Relaxed structures: Na3InCl6

One point defect at a time was put into Na3InCl6: In-on-Na antisite (site 3 of 3); Cl interstitial. The perfect cell has 30 atoms. Its lattice was held, and the atoms relaxed.

Na3InCl6 (R3), relaxed in PBEsol (GPAW):
{"group": "R3", "cell": {"a": 6.861, "c": 18.169}, "sites": [["Cl", "9b", 0.0094, 0.7139, 0.3957], ["Cl", "9b", 0.0448, 0.3413, 0.9012], ["In", "3a", 0, 0, 0.3092], ["Na", "3a", 0, 0, 0.0009], ["Na", "3a", 0, 0, 0.5098], ["Na", "3a", 0, 0, 0.799]]}

Na3InCl6 (R3), relaxed in r2SCAN (VASP):
{"group": "R3", "cell": {"a": 6.838, "c": 18.298}, "sites": [["Cl", "9b", 0.0098, 0.7112, 0.3956], ["Cl", "9b", 0.0413, 0.3406, 0.9015], ["In", "3a", 0, 0, 0.3096], ["Na", "3a", 0, 0, 0.5077], ["Na", "3a", 0, 0, 0.8009], ["Na", "3a", 0, 0, 0.9999]]}

A neutral In-on-Na antisite (site 3 of 3) in Na3InCl6 (R3), 30-atom cell, relaxed in HSE06 (VASP):
30
Lattice="3.4547 5.9837 0 3.4547 -5.9837 0 0 0 -18.4652" pbc="T T T"
Na 0 0 -18.419
Cl 4.509 -3.702 -17.332
Cl 1.449 -2.054 -17.332
Cl 4.407 -0.228 -17.332
Na 3.455 1.995 -16.047
Na 3.455 -1.995 -15.219
Cl 2.106 0.211 -14.198
Cl 5.673 1.718 -14.198
Cl 2.585 4.054 -14.198
In 0 0 -12.821
Na 3.455 1.995 -12.403
Cl 4.413 -4.2 -11.29
Cl 1.066 -1.722 -11.29
Cl 4.885 -0.062 -11.29
Na 3.455 -1.995 -9.994
In 0 0 -8.75
Cl 2.982 0.005 -7.961
Cl 5.414 2.58 -7.961
Cl 1.968 3.399 -7.961
In 3.455 1.995 -6.531
Na 3.455 -1.995 -6.016
Cl 4.593 0.336 -4.969
Cl 1.449 1.838 -4.969
Cl 4.321 3.81 -4.969
Na 0 0 -3.576
Na 3.455 1.995 -2.876
Cl 2.571 -3.922 -1.788
Cl 5.566 -1.796 -1.788
Cl 2.227 -0.265 -1.788
In 3.455 -1.995 -0.423

A neutral In-on-Na antisite (site 3 of 3) in Na3InCl6 (R3), 30-atom cell, relaxed in PBEsol (GPAW):
30
Lattice="3.4305 5.9417 0 3.4305 -5.9417 0 0 0 -18.1691" pbc="T T T"
Na 0 0 -18.127
Cl 4.473 -3.684 -17.033
Cl 1.434 -2.032 -17.033
Cl 4.384 -0.226 -17.033
Na 3.43 1.981 -15.792
Na 3.43 -1.981 -14.965
Cl 2.102 0.221 -13.972
Cl 5.619 1.71 -13.972
Cl 2.571 4.011 -13.972
In 0 0 -12.608
Na 3.43 1.981 -12.178
Cl 4.391 -4.18 -11.067
Cl 1.046 -1.713 -11.067
Cl 4.855 -0.049 -11.067
Na 3.43 -1.981 -9.832
In 0 0 -8.624
Cl 1.966 -3.397 -7.869
Cl 5.39 -2.541 -7.869
Cl 2.936 -0.004 -7.869
In 3.43 1.981 -6.446
Na 3.43 -1.981 -5.933
Cl 4.548 0.32 -4.885
Cl 1.434 1.843 -4.885
Cl 4.31 3.779 -4.885
Na 0 0 -3.547
Na 3.43 1.981 -2.828
Cl 2.557 -3.909 -1.777
Cl 5.537 -1.773 -1.777
Cl 2.197 -0.26 -1.777
In 3.43 -1.981 -0.422

A neutral In-on-Na antisite (site 3 of 3) in Na3InCl6 (R3), 30-atom cell, relaxed in r2SCAN (VASP):
30
Lattice="3.4191 5.922 0 3.4191 -5.922 0 0 0 -18.2979" pbc="T T T"
Na 0 0 -18.269
Cl 4.474 -3.686 -17.158
Cl 1.408 -2.032 -17.158
Cl 4.374 -0.204 -17.158
Na 3.419 1.974 -15.859
Na 3.419 -1.974 -15.116
Cl 2.107 0.2 -14.072
Cl 5.611 1.725 -14.072
Cl 2.539 3.997 -14.072
In 0 0 -12.688
Na 3.419 1.974 -12.299
Cl 4.39 -4.149 -11.155
Cl 1.05 -1.728 -11.155
Cl 4.817 -0.046 -11.155
Na 3.419 -1.974 -9.896
In 0 0 -8.633
Cl 1.941 -3.344 -7.929
Cl 5.345 -2.569 -7.929
Cl 2.971 -0.009 -7.929
In 3.419 1.974 -6.483
Na 3.419 -1.974 -5.984
Cl 4.558 0.311 -4.921
Cl 1.409 1.819 -4.921
Cl 4.289 3.792 -4.921
Na 0 0 -3.524
Na 3.419 1.974 -2.876
Cl 2.528 -3.899 -1.784
Cl 5.531 -1.783 -1.784
Cl 2.198 -0.24 -1.784
In 3.419 -1.974 -0.416

A neutral Cl interstitial in Na3InCl6 (R3), 30-atom cell, spin-polarized, relaxed in HSE06 (VASP):
31
Lattice="3.4547 5.9837 0 3.4547 -5.9837 0 0 0 -18.4652" pbc="T T T"
Na 0.113 0.043 -18.193
Cl 4.602 -3.646 -17.107
Cl 1.544 -2.024 -17.14
Cl 4.571 -0.231 -17.041
Na 3.536 2.008 -15.901
Na 3.475 -1.995 -15.042
Cl 2.098 0.196 -14.025
Cl 5.667 1.741 -14.01
Cl 2.583 4.027 -14.02
In 6.886 -0.015 -12.684
Na 3.416 1.973 -12.222
Cl 4.381 -4.271 -11.106
Cl 4.865 -0.063 -11.128
Cl 4.432 4.245 -11.092
Na 3.37 -2.025 -9.964
Na 6.836 -0.046 -8.993
Cl 5.472 -2.435 -8.233
Cl 2.631 0.045 -8.026
Cl 5.544 2.242 -7.942
In 3.372 2.021 -6.722
Na 3.541 -1.866 -6.156
Cl 3.832 4.454 -5.887
Cl 4.551 0.596 -4.997
Cl 1.521 2.059 -4.998
Cl 1.884 -2.012 -3.92
Na 3.551 -5.815 -3.504
Na 3.571 2.082 -2.746
Cl 5.652 -1.701 -1.644
Cl 2.708 -3.906 -1.5
Cl 2.415 -0.019 -1.368
In 3.586 -1.913 -0.203

A neutral Cl interstitial in Na3InCl6 (R3), 30-atom cell, spin-polarized, relaxed in PBEsol (GPAW):
31
Lattice="3.4305 5.9417 0 3.4305 -5.9417 0 0 0 -18.1691" pbc="T T T"
Na 0.099 0.045 -17.902
Cl 1.519 -2.009 -16.867
Cl 4.553 -3.622 -16.832
Cl 4.537 -0.222 -16.75
Na 3.496 1.998 -15.649
Na 3.44 -1.984 -14.785
Cl 2.079 0.205 -13.821
Cl 5.605 1.728 -13.796
Cl 2.564 3.982 -13.812
In 6.83 -0.02 -12.473
Na 3.384 1.95 -12.021
Cl 4.357 -4.25 -10.895
Cl 4.823 -0.057 -10.919
Cl 4.383 4.2 -10.889
Na 3.336 -2.014 -9.81
Na 6.805 -0.054 -8.796
Cl 5.434 -2.427 -8.12
Cl 2.648 0.045 -7.92
Cl 5.551 2.241 -7.805
In 3.378 2.013 -6.601
Na 3.519 -1.847 -6.04
Cl 3.793 4.46 -5.85
Cl 4.536 0.564 -4.895
Cl 1.525 2.052 -4.889
Cl 1.866 -2.049 -3.842
Na 0.131 0.134 -3.463
Na 3.53 2.075 -2.714
Cl 5.618 -1.659 -1.642
Cl 2.699 -3.87 -1.524
Cl 2.369 0.007 -1.363
In 3.554 -1.882 -0.216

A neutral Cl interstitial in Na3InCl6 (R3), 30-atom cell, spin-polarized, relaxed in r2SCAN (VASP):
31
Lattice="3.4191 5.922 0 3.4191 -5.922 0 0 0 -18.2979" pbc="T T T"
Na 0.105 0.031 -18.064
Cl 1.494 -2.005 -16.978
Cl 4.549 -3.635 -16.947
Cl 4.531 -0.211 -16.882
Na 3.485 1.991 -15.724
Na 3.434 -1.979 -14.926
Cl 2.094 0.191 -13.913
Cl 5.593 1.743 -13.892
Cl 2.538 3.966 -13.904
In 6.81 -0.015 -12.565
Na 3.372 1.949 -12.116
Cl 4.341 -4.204 -10.988
Cl 4.79 -0.06 -11.005
Cl 4.393 4.179 -10.977
Na 3.325 -1.999 -9.826
Na 6.785 -0.035 -8.924
Cl 5.424 -2.383 -8.169
Cl 2.616 0.052 -7.979
Cl 5.54 2.223 -7.851
In 3.354 2.017 -6.645
Na 3.508 -1.831 -6.091
Cl 3.799 4.463 -5.85
Cl 4.515 0.556 -4.93
Cl 1.495 2.042 -4.924
Cl 1.9 -2.034 -3.872
Na 0.11 0.13 -3.462
Na 3.523 2.058 -2.763
Cl 5.606 -1.691 -1.659
Cl 2.652 -3.892 -1.502
Cl 2.371 0.012 -1.373
In 3.538 -1.894 -0.207
